Y4Mg6SiGe3 (P1)

This crystal was built from Y2Al3Si2 (C2/m) by replacing Al by Mg, then replacing 75% of the Si by Ge in an ordered pattern.

How was it computed?
r2SCAN: meta-GGA DFT (our DFT code), gave the structure
HSE06: hybrid DFT (our DFT code), at the r2SCAN geometry
PBEsol: plane-wave DFT (our DFT code), relaxed for itself
SevenNet-l3i5: machine-learned potential, relaxed for itself

Computing times, on virtual CPUs of a shared AMD EPYC server
Method | k-points | One run
r2SCAN (our DFT code) | 7×5×5 | 3.9 min on 2 CPUs
r2SCAN (VASP) | 7×5×5 | not given
PBEsol (our DFT code) | 7×5×5 | 3.5 min on 1 CPU
HSE06 (our DFT code) | 7×5×5 | 2.3 min on 12 CPUs
SevenNet-l3i5 | n/a | under 1 s on 1 CPU
One run is the wall time to compute the 14-atom cell from scratch, at fixed geometry with those k-points, plus any analysis of its bands, orbitals and charges, which differs between methods.

HSE06 tends to make a metal's bands too wide and its moments too large, so a GGA is often nearer to measurement. The density of states is a broadened average over interpolated bands, and can be 20% or more from the value at the Fermi level itself.

Where are the atoms?
The crystal is triclinic (P1). Its primitive cell in extended XYZ format, in Å:
14
Lattice="-2.1243 -0.8767 5.2207 4.2501 7.061 0.2017 -4.2485 7.0601 0.201" pbc="T T T"
Mg -2.119 13.242 5.616
Mg -2.128 6.195 5.418
Mg -4.227 7.498 3.532
Mg -0.019 7.494 3.529
Mg 2.131 5.766 2.102
Mg -2.13 5.759 2.098
Ge 0 4.376 1.057
Ge 0.002 11.41 1.236
Ge -2.124 1.807 4.363
Si -2.123 8.893 4.595
Y 0.007 3.877 4.032
Y -4.255 3.872 4.027
Y -2.123 9.356 1.6
Y 2.125 9.35 1.582

What does the calculation predict?
Property | Method and value
Formation energy (eV/atom) | r2SCAN gives −0.537, PBEsol gives −0.520, SevenNet-l3i5 gives −0.487
Volume per atom (Å³) | r2SCAN gives 22.48, PBEsol gives 21.95, SevenNet-l3i5 gives 22.54
Density of states within 0.4 eV of E_F (states/eV per atom) | r2SCAN gives 0.46, HSE06 gives 0.41, PBEsol gives 0.50

It has no band gap in r2SCAN, and the states at the Fermi level are mainly Y d. It has none in HSE06 either.